Orthorhombic Pb2Si3C2Ge3 from first principles

This crystal was derived from Sn2Si3C2Ge3 (Imm2; itself made from SiGe by substitution) by replacing Sn by Pb.

Method
PBE: plane-wave DFT (VASP), gave the structure

Computing times, on virtual CPUs of a shared server
Method | k-points | One run
PBE (VASP) | 10×10×10 | 4.2 min on 16 CPUs
MS2 (VASP) | 10×10×10 | 29 min on 6 CPUs
One run is the wall time to compute the 10-atom cell from scratch, at fixed geometry with those k-points, plus any analysis of its bands, orbitals and charges, which differs between methods.

The cell's proportions changed by 71% as it relaxed. A machine-learned potential finds that this structure, once disturbed, distorts and gains at least 43 meV per atom. The density of states is a broadened average over interpolated bands, and can be 20% or more from the value at the Fermi level itself. The formation energy's elemental references include diamond-cubic C.

Structure
data_Pb2Si3C2Ge3
_symmetry_space_group_name_H-M 'Imm2'
_symmetry_Int_Tables_number 44
_cell_length_a 3.119
_cell_length_b 3.238
_cell_length_c 40.426
_cell_angle_alpha 90
_cell_angle_beta 90
_cell_angle_gamma 90
loop_
_atom_site_label
_atom_site_fract_x
_atom_site_fract_y
_atom_site_fract_z
C1 0 0.5 0.0496
C2 0 0.5 0.2628
Si1 0 0 0.0237
Si2 0 0 0.5769
Si3 0 0 0.7855
Ge1 0.5 0 0.1246
Ge2 0.5 0 0.3329
Ge3 0 0.5 0.4755
Pb1 0 0 0.2193
Pb2 0 0 0.3993

Properties
Property | PBE
Formation energy (eV/atom) | 0.351
Volume per atom (Å³) | 20.41
Density of states at E_F (states/eV per atom) | 0.28

It has no band gap in PBE. The machine-learned potential PET-MAD-S 1.6 has no result, as it relaxes the parent to another structure.

Stability
In PBE it is unstable against its elements.